Computed properties of Te2O2SeS (Pm)

Te2O2SeS was derived from TeOSe (P21/m) by replacing 50% of the Se by S in an ordered pattern.

How was it computed?
VASP relaxed the cell in HSE06+D3, with PBE PAW potentials (O, S, Se, Te_GW), a 520 eV cutoff, Gaussian smearing of 0.02 eV, 25% exact exchange screened at 0.2 1/Å, and energies, forces and stresses corrected to twice the k-points along each axis by r2SCAN's change. A copy was also relaxed with r2SCAN+D3(BJ) (VASP).

Computing times, on virtual CPUs of a shared Intel Xeon server
Method | k-points | One run
HSE06+D3 (VASP) | 3×4×2 | not given
r2SCAN+D3(BJ) (VASP) | 6×7×4 | not given
TASK (VASP) | 6×7×4 | not given
r2SCAN (GPAW) | 6×7×4 | 3.6 min on 4 CPUs
CAM-B3LYP (VASP) | 4×4×2 | not given
HSE06+BSE (VASP) | 8×9×4 | not given
One run is the wall time to compute the 6-atom cell from scratch, at fixed geometry with those k-points, plus any analysis of its bands, orbitals and charges, which differs between methods. Semilocal runs correct the energies, forces and stresses of HSE06+D3 (VASP) for a coarse k-mesh, and a single run's time leaves them out. The time of a method with +BSE in its name includes its semilocal bands and screening, but not the run whose gap it borrows.

Spin-orbit coupling is left out of the properties listed below, though the crystal holds Te. The formation energy's elemental references include the S8 molecule. Optical values are for the mean permittivity over polarisations, from direct transitions, broadened by 0.1 eV or more, and lack excitons, local fields and phonons. They have a k-mesh of their own (12×14×8), which can leave them a few per cent off. For HSE06+D3 they come from its own bands, often on a coarser mesh. The onset of absorption is not the band gap. In tests on known crystals, it was typically 23% too low in PBEsol and 8% too low in r2SCAN, but 9% too high with the hybrid HSE06. HSE06+D3 (VASP): In tests on layered crystals, this functional mostly had a layer's own lattice within 1%, but put the layers 2 to 3% too far apart. The HSE06+D3 k-mesh is coarse, which can put its gap about 0.1 eV off.

Where are the atoms?
The crystal is monoclinic (Pm). Its primitive cell in extended XYZ format, in Å:
6
Lattice="4.4213 0 -0.0319 0 3.5935 0 -0.9077 0 7.7058" pbc="T T T"
O 3.026 2.695 3.793
O 0.456 0.898 3.832
Se 0.439 2.695 6.572
S 3.136 0.898 1.189
Te -0.078 2.695 2.446
Te 3.561 0.898 5.191

What does the calculation predict?
Method | Band gap (eV) | Formation energy (eV/atom) | Volume per atom (Å³) | Onset of strong absorption (10 per μm), in eV
HSE06+D3 | 2.29 | n/a | 20.39 | 3.21
r2SCAN+D3(BJ) | 1.63 | −0.526 | 19.61 | 2.45

In HSE06+D3 the gap is indirect. CAM-B3LYP typically makes a semiconductor's gap 2.5 eV too wide. The hybrid CAM-B3LYP in the program VASP disagrees on the band gap, giving 4.96 eV. The machine-learned potential SevenNet-l3i5+D3(BJ) disagrees on the volume per atom, giving 17.83 Å³. r2SCAN+D4 in the program VASP has no result, as its relaxation didn't settle in 14 steps.

What is known of its stability?
At 0 K, rev-vdW-DF2 in the program VASP finds no imaginary vibration at the zone centre, though the machine-learned potential SevenNet-l3i5+D3(BJ) finds it unstable against strain.